Trigonal BaSrMg2P2H2 from first principles

BaSrMg2P2H2 was built from BaMgAsH (P3m1) by replacing As by P, then making a 1 + 1 superlattice of Ba and Sr (0001) planes (on the ordered crystal's own axes).

How was it computed?
HSE06: hybrid DFT (VASP), gave the structure
r2SCAN: meta-GGA DFT (VASP), relaxed for itself
PET-OMat-S: machine-learned potential, relaxed for itself

Computing times, on virtual CPUs of a shared AMD EPYC server
Method | k-points | One run
HSE06 (VASP) | 4×4×2 | not given
r2SCAN (VASP) | 7×7×3 | not given
r2SCAN (Quantum ESPRESSO) | 7×7×3 | 7.8 min on 2 CPUs
TASK (GPAW) | 7×7×3 | not given
DD-RSH-CAM (VASP) | 4×4×2 | not given
PET-OMat-S | n/a | under 1 s on 1 CPU
One run is the wall time to compute the 8-atom cell from scratch, at fixed geometry with those k-points, plus any analysis of its bands, orbitals and charges, which differs between methods. One run of DD-RSH-CAM (VASP) leaves out the run for its permittivity. Semilocal runs correct the energies, forces and stresses of HSE06 (VASP) for a coarse k-mesh, and a single run's time leaves them out.

The formation energy's elemental references include orthorhombic P. The HSE06 k-mesh is coarse, which can put its gap about 0.05 eV off.

Where are the atoms?
The crystal is trigonal (P3m1). Its primitive cell in extended XYZ format, in Å:
8
Lattice="4.3526 0 0 -2.1763 3.7694 0 0 0 9.7549" pbc="T T T"
H 0 2.513 0.249
H 0 2.513 5.346
Mg 0 2.513 2.203
Mg 0 2.513 7.293
P 2.176 1.256 2.579
P 2.176 1.256 7.613
Sr 0 0 9.723
Ba 0 0 4.902

What does the calculation predict?
Band gap (eV): HSE06 gives 2.37, r2SCAN gives 2.09
Formation energy (eV/atom): HSE06 gives −0.880, r2SCAN gives −0.948, PET-OMat-S gives −0.787
Volume per atom (Å³): HSE06 gives 20.01, r2SCAN gives 20.16, PET-OMat-S gives 20.40
Bulk modulus (GPa): PET-OMat-S gives 39
Harmonic-mean electron mass (m_e): HSE06 gives 0.391, r2SCAN gives 0.440
Harmonic-mean hole mass (m_e): HSE06 gives 0.56, r2SCAN gives 0.61

In HSE06 the gap is indirect; the valence edge is mainly P p and H s. Local-orbital LDA in the program SIESTA disagrees on the band gap, giving 1.44 eV. PBEsol in the program GPAW disagrees on the band gap, giving 1.44 eV.

What is known of its stability?
At 0 K, PBEsol in the program GPAW finds no imaginary vibration at the zone centre.